LiSbO2 (P3m1)

This crystal was modelled from CuSbO2 (P3m1; itself made from BeO by substitution) by replacing Cu by Li.

Method
Structure relaxed by PBE in the program Quantum ESPRESSO. Also run on that structure: the hybrid HSEsol (our DFT code) and r2SCAN (GPAW).

Computing times, on virtual CPUs of a shared Intel Xeon (Granite Rapids) server
Method | k-points | One run
PBE (Quantum ESPRESSO) | 9×9×6 | 1.8 min on 1 CPU
r2SCAN (GPAW) | 9×9×6 | not given
HSEsol (our DFT code) | 5×5×4 | not given
One run is the wall time to compute the 4-atom cell from scratch, at fixed geometry with those k-points, plus any analysis of its bands, orbitals and charges, which differs between methods.

A machine-learned potential finds that this structure, once disturbed, distorts and gains at least 94 meV per atom. Relaxed with PBE (our DFT code) in place of PBE (Quantum ESPRESSO), this cell has proportions that differ by 3%, so its geometry is uncertain. The HSEsol k-mesh misses a band edge, which was reached by a step of 0.22 eV along the PBE bands.

Structure
The crystal is trigonal (P3m1). Its primitive cell in extended XYZ format, in Å:
4
Lattice="3.8561 0 0 -1.9281 3.3395 0 0 0 5.0185" pbc="T T T"
O 0 2.226 2.438
O 1.928 1.113 4.377
Li 0 2.226 4.586
Sb 1.928 1.113 2.426

Li has 4 O at 2.15 to 2.24 Å; Sb has 4 O at 1.95 to 2.23 Å.

Properties
Property | Method and value
Band gap (eV) | PBE gives 1.87, HSEsol gives 2.54, r2SCAN gives 2.03
Formation energy (eV/atom) | PBE gives −1.366
Volume per atom (Å³) | PBE gives 16.16
Harmonic-mean electron mass (m_e) | PBE gives 1.276
Harmonic-mean hole mass (m_e) | PBE gives 0.84

In PBE the gap is indirect; the valence edge is mainly O p, Sb p and Sb s; the conduction edge is mainly Sb p and O p. In our DFT code, PBE gives a band gap of 2.02 eV, a volume per atom of 16.50 Å³ and a harmonic-mean hole mass of 1.04 m_e. The machine-learned potential SevenNet-0 has no result, as it relaxes the crystal to another structure.

Stability
At 0 K, PBE in our DFT code finds it unstable against strain, though PBE+U+D3(BJ)-ATM in our DFT code finds no imaginary vibration at the zone centre.